Relaxed structures: InCu3O2

In InCu3O2, every Cu atom was replaced by Li, Na, Ag or Au. Each began in the structure of InCu3O2, and the atoms and the lattice relaxed within its symmetry.

InCu3O2 (Cmme), unstable to distortion according to a learned potential, relaxed in r2SCAN:
{"group": "Cmme", "cell": {"a": 5.882, "b": 6.376, "c": 9.665}, "sites": [["Cu", "4c", 0, 0, 0], ["Cu", "8n", 0.2451, 0.25, 0.7932], ["In", "4d", 0, 0, 0.5], ["O", "4g", 0, 0.25, 0.0975], ["O", "4g", 0, 0.25, 0.6815]]}

InCu3O2 (Cmme), unstable to distortion according to a learned potential, relaxed in LDA (doubtful: it relaxed to a cell whose proportions differ from the given one's by over 8%):
{"group": "Cmme", "cell": {"a": 5.902, "b": 5.924, "c": 9.72}, "sites": [["Cu", "4e", 0.25, 0.25, 0], ["Cu", "8m", 0, 0.0094, 0.795], ["In", "4f", 0.25, 0.25, 0.5], ["O", "4g", 0, 0.25, 0.1078], ["O", "4g", 0, 0.25, 0.6866]]}

InCu3O2 (Cmme), unstable to distortion according to a learned potential, relaxed in r2SCAN+D4:
{"group": "Cmme", "cell": {"a": 5.898, "b": 6.228, "c": 9.734}, "sites": [["Cu", "4c", 0, 0, 0], ["Cu", "8n", 0.2442, 0.25, 0.7928], ["In", "4d", 0, 0, 0.5], ["O", "4g", 0, 0.25, 0.101], ["O", "4g", 0, 0.25, 0.6825]]}

InLi3O2 (Cmme), unstable to distortion according to a learned potential, relaxed in r2SCAN:
{"group": "Cmme", "cell": {"a": 5.705, "b": 6.043, "c": 9.754}, "sites": [["In", "4f", 0.25, 0.25, 0.5], ["Li", "4e", 0.25, 0.25, 0], ["Li", "8m", 0, 0.0152, 0.2216], ["O", "4g", 0, 0.25, 0.1104], ["O", "4g", 0, 0.25, 0.6856]]}

InLi3O2 (Cmme), unstable to distortion according to a learned potential, relaxed in LDA (doubtful: it relaxed to a cell whose proportions differ from the given one's by over 8%):
{"group": "Cmme", "cell": {"a": 5.619, "b": 5.938, "c": 9.61}, "sites": [["In", "4f", 0.25, 0.25, 0.5], ["Li", "4e", 0.25, 0.25, 0], ["Li", "8m", 0, 0.0156, 0.2217], ["O", "4g", 0, 0.25, 0.1103], ["O", "4g", 0, 0.25, 0.6867]]}

InLi3O2 (Cmme), unstable to distortion according to a learned potential, relaxed in r2SCAN+D4:
{"group": "Cmme", "cell": {"a": 5.687, "b": 6.027, "c": 9.728}, "sites": [["In", "4f", 0.25, 0.25, 0.5], ["Li", "4e", 0.25, 0.25, 0], ["Li", "8m", 0, 0.0153, 0.2216], ["O", "4g", 0, 0.25, 0.1104], ["O", "4g", 0, 0.25, 0.686]]}

InNa3O2 (Pmmm), unstable to distortion according to a learned potential, relaxed in LDA:
{"group": "Pmmm", "cell": {"a": 3.301, "b": 4.348, "c": 6.742}, "sites": [["In", "1c", 0, 0, 0.5], ["Na", "1a", 0, 0, 0], ["Na", "2t", 0.5, 0.5, 0.2379], ["O", "1e", 0, 0.5, 0], ["O", "1g", 0, 0.5, 0.5]]}

InNa3O2 (Pmmm), unstable to distortion according to a learned potential, relaxed in r2SCAN+D4:
{"group": "Pmmm", "cell": {"a": 3.356, "b": 4.4, "c": 6.862}, "sites": [["In", "1c", 0, 0, 0.5], ["Na", "1a", 0, 0, 0], ["Na", "2t", 0.5, 0.5, 0.2381], ["O", "1e", 0, 0.5, 0], ["O", "1g", 0, 0.5, 0.5]]}

InAg3O2 (Cmme), unstable to distortion according to a learned potential, relaxed in r2SCAN:
{"group": "Cmme", "cell": {"a": 6.184, "b": 8.016, "c": 8.959}, "sites": [["Ag", "4c", 0, 0, 0], ["Ag", "8n", 0.2485, 0.25, 0.2281], ["In", "4d", 0, 0, 0.5], ["O", "4g", 0, 0.25, 0.0725], ["O", "4g", 0, 0.25, 0.62]]}

InAg3O2 (Cmme), unstable to distortion according to a learned potential, relaxed in LDA:
{"group": "Cmme", "cell": {"a": 6.008, "b": 7.965, "c": 8.577}, "sites": [["Ag", "4c", 0, 0, 0], ["Ag", "8n", 0.2462, 0.25, 0.2265], ["In", "4d", 0, 0, 0.5], ["O", "4g", 0, 0.25, 0.0644], ["O", "4g", 0, 0.25, 0.6192]]}

InAg3O2 (Cmme), unstable to distortion according to a learned potential, relaxed in r2SCAN+D4:
{"group": "Cmme", "cell": {"a": 6.168, "b": 8.132, "c": 8.597}, "sites": [["Ag", "4c", 0, 0, 0], ["Ag", "8n", 0.2465, 0.25, 0.228], ["In", "4d", 0, 0, 0.5], ["O", "4g", 0, 0.25, 0.0632], ["O", "4g", 0, 0.25, 0.6146]]}

InAu3O2 (Cmme), unstable to distortion according to a learned potential, relaxed in LDA (doubtful: it relaxed to a cell whose proportions differ from the given one's by over 8%):
{"group": "Cmme", "cell": {"a": 6.02, "b": 7.421, "c": 9.579}, "sites": [["Au", "4c", 0, 0, 0], ["Au", "8n", 0.2478, 0.25, 0.2308], ["In", "4d", 0, 0, 0.5], ["O", "4g", 0, 0.25, 0.0901], ["O", "4g", 0, 0.25, 0.6375]]}

InAu3O2 (Cmme), unstable to distortion according to a learned potential, relaxed in r2SCAN+D4:
{"group": "Cmme", "cell": {"a": 6.126, "b": 7.555, "c": 9.705}, "sites": [["Au", "4c", 0, 0, 0], ["Au", "8n", 0.2479, 0.25, 0.2319], ["In", "4d", 0, 0, 0.5], ["O", "4g", 0, 0.25, 0.0913], ["O", "4g", 0, 0.25, 0.6364]]}
